Computed properties of La5YAs6 (C2/m)

The starting structure is a calculated one from the Alexandria database (agm006121385).

Structure relaxed by r2SCAN in the program VASP. Relaxed separately: PBEsol (VASP) and the machine-learned potential SevenNet-0.

Computing times, on virtual CPUs of a shared Intel Xeon server
Method | k-points | One run
r2SCAN (VASP) | 5×5×4 | 16 min on 16 CPUs
PBEsol (VASP) | 5×5×4 | 2.3 min on 16 CPUs
MS-PBEl (VASP) | 5×5×4 | 8.4 min on 4 CPUs
HSE06 (VASP) | 6×6×4 | 50 min on 16 CPUs
SevenNet-0 | n/a | under 1 s on 1 CPU
One run is the wall time to compute the 12-atom cell from scratch, at fixed geometry with those k-points, plus any analysis of its bands, orbitals and charges, which differs between methods. HSE06 (VASP) takes its exact exchange from every second k-point along each axis.

The density of states is a broadened average over interpolated bands, and can be 20% or more from the value at the Fermi level itself. The k-mesh alone can make changes of about 3% in the density of states, so its trend here is hardly resolved.

Property | r2SCAN | PBEsol | SevenNet-0
Formation energy (eV/atom) | −1.844 | −1.537 | −1.564
Volume per atom (Å³) | 28.90 | 27.72 | 28.66
Bulk modulus (GPa) | n/a | n/a | 64
Density of states within 0.4 eV of E_F (states/eV per atom) | 0.08 | 0.17 | n/a

It has no band gap in r2SCAN, and the states at the Fermi level are mainly As p and La d. It has none in HSE06 either. PBEsol in the program GPAW has no result, as it didn't converge within the allowed steps.

At 0 K, SevenNet-0 finds no imaginary vibration at the zone centre.

The crystal is monoclinic, C2/m (No. 12), with a = 7.518 Å, b = 13.022 Å, c = 7.517 Å, β = 109.5°. Its sites are As 4i (0.744, 0, 0.254), 8j (0.255, 0.1631, 0.255); Y 2d (0, 1/2, 1/2); La 2a (0, 0, 0), 4g (0, 0.3325, 0), 4h (0, 0.1663, 1/2).